Relaxed structures: Ce4Rh12Si

One point defect at a time was put into Ce4Rh12Si: Rh vacancy (12-fold site); Rh vacancy (9-fold site); Ce vacancy. The perfect cell has 34 atoms. Its lattice was held, and the atoms relaxed.

Ce4Rh12Si (Im-3m), relaxed in r2SCAN:
{"group": "Im-3m", "cell": {"a": 8.244}, "sites": [["Ce", "8c", 0.25, 0.25, 0.25], ["Rh", "12d", 0, 0.25, 0.5], ["Rh", "12e", 0, 0, 0.2788], ["Si", "2a", 0, 0, 0]]}

Ce4Rh12Si (Im-3m), relaxed in PBEsol:
{"group": "Im-3m", "cell": {"a": 8.182}, "sites": [["Ce", "8c", 0.25, 0.25, 0.25], ["Rh", "12d", 0, 0.25, 0.5], ["Rh", "12e", 0, 0, 0.2797], ["Si", "2a", 0, 0, 0]]}

Ce4Rh12Si (Im-3m), relaxed in r2SCAN+rVV10:
{"group": "Im-3m", "cell": {"a": 8.213}, "sites": [["Ce", "8c", 0.25, 0.25, 0.25], ["Rh", "12d", 0, 0.25, 0.5], ["Rh", "12e", 0, 0, 0.279], ["Si", "2a", 0, 0, 0]]}

A neutral Rh vacancy (12-fold site) in Ce4Rh12Si (Im-3m), 34-atom cell, relaxed in r2SCAN:
{"group": "P-4m2", "cell": {"a": 8.244, "c": 8.244}, "sites": [["Ce", "4h", 0.2499, 0.2499, 0], ["Ce", "4i", 0.243, 0.243, 0.5], ["Rh", "1a", 0, 0, 0], ["Rh", "1b", 0.5, 0.5, 0], ["Rh", "1c", 0.5, 0.5, 0.5], ["Rh", "2g", 0, 0.5, 0.5175], ["Rh", "2g", 0, 0.5, 0.9572], ["Rh", "4j", 0, 0.2181, 0.26], ["Rh", "4j", 0, 0.2481, 0.7495], ["Rh", "4k", 0.2512, 0.5, 0.7444], ["Rh", "4k", 0.2776, 0.5, 0.2535], ["Si", "2g", 0, 0.5, 0.2336]]}

A neutral Rh vacancy (12-fold site) in Ce4Rh12Si (Im-3m), 34-atom cell, relaxed in PBEsol:
{"group": "P-4m2", "cell": {"a": 8.182, "c": 8.182}, "sites": [["Ce", "4h", 0.25, 0.25, 0], ["Ce", "4i", 0.2427, 0.2427, 0.5], ["Rh", "1a", 0, 0, 0], ["Rh", "1b", 0.5, 0.5, 0], ["Rh", "1c", 0.5, 0.5, 0.5], ["Rh", "2g", 0, 0.5, 0.5191], ["Rh", "2g", 0, 0.5, 0.9573], ["Rh", "4j", 0, 0.2172, 0.2593], ["Rh", "4j", 0, 0.2486, 0.7502], ["Rh", "4k", 0.2514, 0.5, 0.7444], ["Rh", "4k", 0.2787, 0.5, 0.2537], ["Si", "2g", 0, 0.5, 0.2347]]}

A neutral Rh vacancy (9-fold site) in Ce4Rh12Si (Im-3m), 34-atom cell, relaxed in r2SCAN:
{"group": "P4mm", "cell": {"a": 8.244, "c": 8.244}, "sites": [["Ce", "4d", 0.2424, 0.2424, 0.7481], ["Ce", "4d", 0.2508, 0.2508, 0.2524], ["Rh", "1a", 0, 0, 0.2575], ["Rh", "1b", 0.5, 0.5, 0.2218], ["Rh", "1b", 0.5, 0.5, 0.7792], ["Rh", "2c", 0, 0.5, 0.2561], ["Rh", "2c", 0, 0.5, 0.7538], ["Rh", "4e", 0, 0.242, 0.5012], ["Rh", "4e", 0, 0.2745, 0.0051], ["Rh", "4f", 0.2202, 0.5, 0.5046], ["Rh", "4f", 0.2481, 0.5, 0.9986], ["Si", "1a", 0, 0, 0.9597], ["Si", "1b", 0.5, 0.5, 0.5022]]}

A neutral Rh vacancy (9-fold site) in Ce4Rh12Si (Im-3m), 34-atom cell, relaxed in PBEsol:
{"group": "P4mm", "cell": {"a": 8.182, "c": 8.182}, "sites": [["Ce", "4d", 0.2429, 0.2429, 0.7487], ["Ce", "4d", 0.2505, 0.2505, 0.2532], ["Rh", "1a", 0, 0, 0.2533], ["Rh", "1b", 0.5, 0.5, 0.2204], ["Rh", "1b", 0.5, 0.5, 0.7802], ["Rh", "2c", 0, 0.5, 0.2562], ["Rh", "2c", 0, 0.5, 0.7554], ["Rh", "4e", 0, 0.2415, 0.5009], ["Rh", "4e", 0, 0.2738, 0.0065], ["Rh", "4f", 0.219, 0.5, 0.5052], ["Rh", "4f", 0.2477, 0.5, 0.9991], ["Si", "1a", 0, 0, 0.9467], ["Si", "1b", 0.5, 0.5, 0.5015]]}

A neutral Ce vacancy in Ce4Rh12Si (Im-3m), 34-atom cell, relaxed in r2SCAN:
{"group": "R-3m", "cell": {"a": 11.659, "c": 14.28}, "sites": [["Ce", "3a", 0, 0, 0], ["Ce", "9d", 0, 0.5, 0.5], ["Ce", "9e", 0, 0.5, 0], ["Rh", "18f", 0, 0.2506, 0], ["Rh", "18g", 0, 0.2521, 0.5], ["Rh", "18h", 0.0903, 0.1806, 0.158], ["Rh", "18h", 0.0923, 0.1846, 0.6474], ["Si", "6c", 0, 0, 0.2588]]}

A neutral Ce vacancy in Ce4Rh12Si (Im-3m), 34-atom cell, relaxed in PBEsol:
{"group": "R-3m", "cell": {"a": 11.571, "c": 14.172}, "sites": [["Ce", "3a", 0, 0, 0], ["Ce", "9d", 0, 0.5, 0.5], ["Ce", "9e", 0, 0.5, 0], ["Rh", "18f", 0, 0.2508, 0], ["Rh", "18g", 0, 0.251, 0.5], ["Rh", "18h", 0.0913, 0.1827, 0.1574], ["Rh", "18h", 0.0922, 0.1844, 0.6481], ["Si", "6c", 0, 0, 0.2568]]}

A neutral Ce vacancy in Ce4Rh12Si (Im-3m), 34-atom cell, relaxed in r2SCAN+rVV10:
{"group": "R-3m", "cell": {"a": 11.614, "c": 14.225}, "sites": [["Ce", "3a", 0, 0, 0], ["Ce", "9d", 0, 0.5, 0.5], ["Ce", "9e", 0, 0.5, 0], ["Rh", "18f", 0, 0.2509, 0], ["Rh", "18g", 0, 0.2508, 0.5], ["Rh", "18h", 0.0909, 0.1818, 0.1576], ["Rh", "18h", 0.0918, 0.1836, 0.6477], ["Si", "6c", 0, 0, 0.2572]]}
